Relaxed structures: Cs2GeSb2

In Cs2GeSb2, one Ge atom in 6 was replaced by In, Sn or Pb. All runs used one cell of 30 atoms, in which the atoms and the lattice relaxed.

Cs2GeSb2 (C2/c), relaxed in r2SCAN (VASP):
{"group": "C2/c", "cell": {"a": 10.813, "b": 15.438, "c": 7.214, "beta": 131.84}, "sites": [["Cs", "8f", 0.1708, 0.3601, 0.1708], ["Ge", "4e", 0, 0.0001, 0.75], ["Sb", "8f", 0.1588, 0.0988, 0.1588]]}

Cs2GeSb2 (C2/c), relaxed in PBEsol (VASP):
{"group": "C2/c", "cell": {"a": 10.648, "b": 15.159, "c": 7.128, "beta": 132.0}, "sites": [["Cs", "8f", 0.1716, 0.3615, 0.1718], ["Ge", "4e", 0, 0, 0.25], ["Sb", "8f", 0.16, 0.1019, 0.1599]]}

In substituting for Ge in Cs2GeSb2 (C2/c), 1 in 6, relaxed in r2SCAN (VASP):
{"group": "C2", "cell": {"a": 10.859, "b": 15.491, "c": 16.617, "beta": 103.3}, "sites": [["Cs", "4c", 0.0273, 0.3926, 0.1427], ["Cs", "4c", 0.0338, 0.6076, 0.6382], ["Cs", "4c", 0.1328, 0.8928, 0.1928], ["Cs", "4c", 0.1383, 0.1076, 0.6939], ["Cs", "4c", 0.1975, 0.8879, 0.473], ["Cs", "4c", 0.2003, 0.1113, 0.9752], ["Ge", "2b", 0, 0.2472, 0.5], ["Ge", "4c", 0.1653, 0.2489, 0.3345], ["Ge", "4c", 0.1675, 0.7514, 0.8319], ["In", "2a", 0, 0.7526, 0], ["Sb", "4c", 0.0243, 0.3459, 0.6353], ["Sb", "4c", 0.0246, 0.6514, 0.1479], ["Sb", "4c", 0.1415, 0.1535, 0.1975], ["Sb", "4c", 0.1445, 0.8463, 0.6931], ["Sb", "4c", 0.1883, 0.1496, 0.4698], ["Sb", "4c", 0.2035, 0.8537, 0.9656]]}

In substituting for Ge in Cs2GeSb2 (C2/c), 1 in 6, relaxed in PBEsol (VASP):
{"group": "C2", "cell": {"a": 10.686, "b": 15.22, "c": 16.388, "beta": 103.74}, "sites": [["Cs", "4c", 0.0283, 0.391, 0.1427], ["Cs", "4c", 0.0342, 0.6093, 0.6387], ["Cs", "4c", 0.1316, 0.8914, 0.1929], ["Cs", "4c", 0.1376, 0.1093, 0.6936], ["Cs", "4c", 0.1979, 0.8869, 0.4735], ["Cs", "4c", 0.2004, 0.1119, 0.9758], ["Ge", "2b", 0, 0.2477, 0.5], ["Ge", "4c", 0.1649, 0.2492, 0.3342], ["Ge", "4c", 0.1676, 0.7511, 0.8322], ["In", "2a", 0, 0.7521, 0], ["Sb", "4c", 0.0253, 0.3495, 0.6358], ["Sb", "4c", 0.0257, 0.6483, 0.1484], ["Sb", "4c", 0.1406, 0.1503, 0.197], ["Sb", "4c", 0.1438, 0.8493, 0.693], ["Sb", "4c", 0.189, 0.1469, 0.4701], ["Sb", "4c", 0.2047, 0.8558, 0.9667]]}

Sn substituting for Ge in Cs2GeSb2 (C2/c), 1 in 6, relaxed in r2SCAN (VASP):
{"group": "C2", "cell": {"a": 10.86, "b": 15.477, "c": 16.642, "beta": 103.03}, "sites": [["Cs", "4c", 0.0272, 0.3903, 0.1434], ["Cs", "4c", 0.0329, 0.6093, 0.6375], ["Cs", "4c", 0.1338, 0.8918, 0.1969], ["Cs", "4c", 0.1371, 0.1092, 0.6922], ["Cs", "4c", 0.1957, 0.1106, 0.9752], ["Cs", "4c", 0.1978, 0.8887, 0.4743], ["Ge", "2b", 0, 0.2488, 0.5], ["Ge", "4c", 0.1651, 0.2493, 0.3343], ["Ge", "4c", 0.1687, 0.7505, 0.831], ["Sb", "4c", 0.0222, 0.6498, 0.1447], ["Sb", "4c", 0.0235, 0.3476, 0.6353], ["Sb", "4c", 0.1425, 0.1518, 0.1982], ["Sb", "4c", 0.1457, 0.8477, 0.6948], ["Sb", "4c", 0.1881, 0.1504, 0.4695], ["Sb", "4c", 0.1998, 0.8528, 0.9657], ["Sn", "2a", 0, 0.7515, 0]]}

Sn substituting for Ge in Cs2GeSb2 (C2/c), 1 in 6, relaxed in PBEsol (VASP):
{"group": "C2", "cell": {"a": 10.695, "b": 15.201, "c": 16.422, "beta": 103.35}, "sites": [["Cs", "4c", 0.0276, 0.3886, 0.1434], ["Cs", "4c", 0.0332, 0.6109, 0.6379], ["Cs", "4c", 0.1327, 0.8905, 0.1968], ["Cs", "4c", 0.1366, 0.1107, 0.692], ["Cs", "4c", 0.1961, 0.1115, 0.9759], ["Cs", "4c", 0.1981, 0.8875, 0.4746], ["Ge", "2b", 0, 0.249, 0.5], ["Ge", "4c", 0.1649, 0.2495, 0.3342], ["Ge", "4c", 0.1688, 0.7504, 0.8312], ["Sb", "4c", 0.023, 0.6467, 0.1452], ["Sb", "4c", 0.0243, 0.3509, 0.6357], ["Sb", "4c", 0.1418, 0.1487, 0.1979], ["Sb", "4c", 0.1452, 0.8509, 0.6947], ["Sb", "4c", 0.1888, 0.1475, 0.4698], ["Sb", "4c", 0.201, 0.8555, 0.9662], ["Sn", "2a", 0, 0.7513, 0]]}

Pb substituting for Ge in Cs2GeSb2 (C2/c), 1 in 6, relaxed in r2SCAN (VASP):
{"group": "C2", "cell": {"a": 10.882, "b": 15.48, "c": 16.71, "beta": 103.25}, "sites": [["Cs", "4c", 0.024, 0.3899, 0.1448], ["Cs", "4c", 0.0339, 0.6093, 0.6357], ["Cs", "4c", 0.1319, 0.8917, 0.1982], ["Cs", "4c", 0.1379, 0.1085, 0.6919], ["Cs", "4c", 0.1959, 0.1121, 0.976], ["Cs", "4c", 0.198, 0.8882, 0.4744], ["Ge", "2b", 0, 0.2483, 0.5], ["Ge", "4c", 0.1639, 0.249, 0.3348], ["Ge", "4c", 0.1701, 0.7508, 0.8298], ["Pb", "2a", 0, 0.7526, 0], ["Sb", "4c", 0.02, 0.6484, 0.1483], ["Sb", "4c", 0.0244, 0.3471, 0.6349], ["Sb", "4c", 0.142, 0.1515, 0.1991], ["Sb", "4c", 0.1475, 0.8477, 0.694], ["Sb", "4c", 0.1875, 0.1499, 0.4695], ["Sb", "4c", 0.204, 0.8556, 0.9624]]}

Pb substituting for Ge in Cs2GeSb2 (C2/c), 1 in 6, relaxed in PBEsol (VASP):
{"group": "C2", "cell": {"a": 10.716, "b": 15.2, "c": 16.49, "beta": 103.57}, "sites": [["Cs", "4c", 0.0241, 0.3881, 0.1446], ["Cs", "4c", 0.034, 0.611, 0.6359], ["Cs", "4c", 0.1308, 0.8903, 0.1986], ["Cs", "4c", 0.1376, 0.1101, 0.6918], ["Cs", "4c", 0.1958, 0.1128, 0.9767], ["Cs", "4c", 0.1983, 0.8873, 0.4748], ["Ge", "2b", 0, 0.2486, 0.5], ["Ge", "4c", 0.1638, 0.2492, 0.3347], ["Ge", "4c", 0.1699, 0.7506, 0.8301], ["Pb", "2a", 0, 0.7523, 0], ["Sb", "4c", 0.0206, 0.6449, 0.1488], ["Sb", "4c", 0.0252, 0.3504, 0.6353], ["Sb", "4c", 0.1416, 0.1484, 0.1989], ["Sb", "4c", 0.147, 0.8509, 0.6939], ["Sb", "4c", 0.1884, 0.1472, 0.4699], ["Sb", "4c", 0.205, 0.8584, 0.9627]]}
